Relaxed structures: TiMoCSi

In TiMoCSi, every Mo atom was replaced by Cr, Ta or W. Each began in the structure of TiMoCSi, and the atoms and the lattice relaxed within its symmetry.

TiMoCSi (R3m), unstable to distortion according to a learned potential, relaxed in PBEsol (Quantum ESPRESSO):
{"group": "R3m", "cell": {"a": 3.031, "c": 19.216}, "sites": [["C", "3a", 0, 0, 0.75], ["Mo", "3a", 0, 0, 0.4769], ["Si", "3a", 0, 0, 0.2484], ["Ti", "3a", 0, 0, 0.0248]]}

TiWCSi (R3m), unstable to distortion according to a learned potential, relaxed in PBEsol (Quantum ESPRESSO):
{"group": "R3m", "cell": {"a": 3.032, "c": 19.272}, "sites": [["C", "3a", 0, 0, 0.7496], ["Si", "3a", 0, 0, 0.2485], ["Ti", "3a", 0, 0, 0.0248], ["W", "3a", 0, 0, 0.4771]]}

TiCrCSi (R3m), held on the lattice of TiMoCSi, relaxed in r2SCAN (VASP):
{"group": "R3m", "cell": {"a": 3.074, "c": 19.14}, "sites": [["C", "3a", 0, 0, 0.7558], ["Cr", "3a", 0, 0, 0.4732], ["Si", "3a", 0, 0, 0.2423], ["Ti", "3a", 0, 0, 0.0287]]}

TiCrCSi (R3m), held on the lattice of TiMoCSi, relaxed in PBEsol (Quantum ESPRESSO):
{"group": "R3m", "cell": {"a": 3.031, "c": 19.214}, "sites": [["C", "3a", 0, 0, 0.2439], ["Cr", "3a", 0, 0, 0.527], ["Si", "3a", 0, 0, 0.7573], ["Ti", "3a", 0, 0, 0.9719]]}
